Relaxed structures: HfZr3O8

Biaxial strain was applied to HfZr3O8 in the (001) plane. Positive strain is tensile. The atoms and the rest of the lattice relaxed, so that the only stress is the imposed one.

HfZr3O8 (P-4m2), -0.75% biaxial strain in the (001) plane, relaxed in PBE (Quantum ESPRESSO):
{"group": "P-4m2", "cell": {"a": 3.589, "c": 10.579}, "sites": [["Hf", "1d", 0, 0, 0.5], ["O", "2g", 0, 0.5, 0.153], ["O", "2g", 0, 0.5, 0.4034], ["O", "2g", 0, 0.5, 0.6518], ["O", "2g", 0, 0.5, 0.9025], ["Zr", "1a", 0, 0, 0], ["Zr", "2f", 0.5, 0.5, 0.2505]]}

HfZr3O8 (P-4m2), +0.75% biaxial strain in the (001) plane, relaxed in PBE (Quantum ESPRESSO):
{"group": "P-4m2", "cell": {"a": 3.644, "c": 10.513}, "sites": [["Hf", "1d", 0, 0, 0.5], ["O", "2g", 0, 0.5, 0.1541], ["O", "2g", 0, 0.5, 0.4045], ["O", "2g", 0, 0.5, 0.6529], ["O", "2g", 0, 0.5, 0.9036], ["Zr", "1a", 0, 0, 0], ["Zr", "2f", 0.5, 0.5, 0.2505]]}

HfZr3O8 (P-4m2), +1.5% biaxial strain in the (001) plane, other dimensions held, relaxed in PBE (Quantum ESPRESSO):
{"group": "P-4m2", "cell": {"a": 3.671, "c": 10.544}, "sites": [["Hf", "1d", 0, 0, 0.5], ["O", "2g", 0, 0.5, 0.1556], ["O", "2g", 0, 0.5, 0.406], ["O", "2g", 0, 0.5, 0.6544], ["O", "2g", 0, 0.5, 0.9051], ["Zr", "1a", 0, 0, 0], ["Zr", "2f", 0.5, 0.5, 0.2505]]}
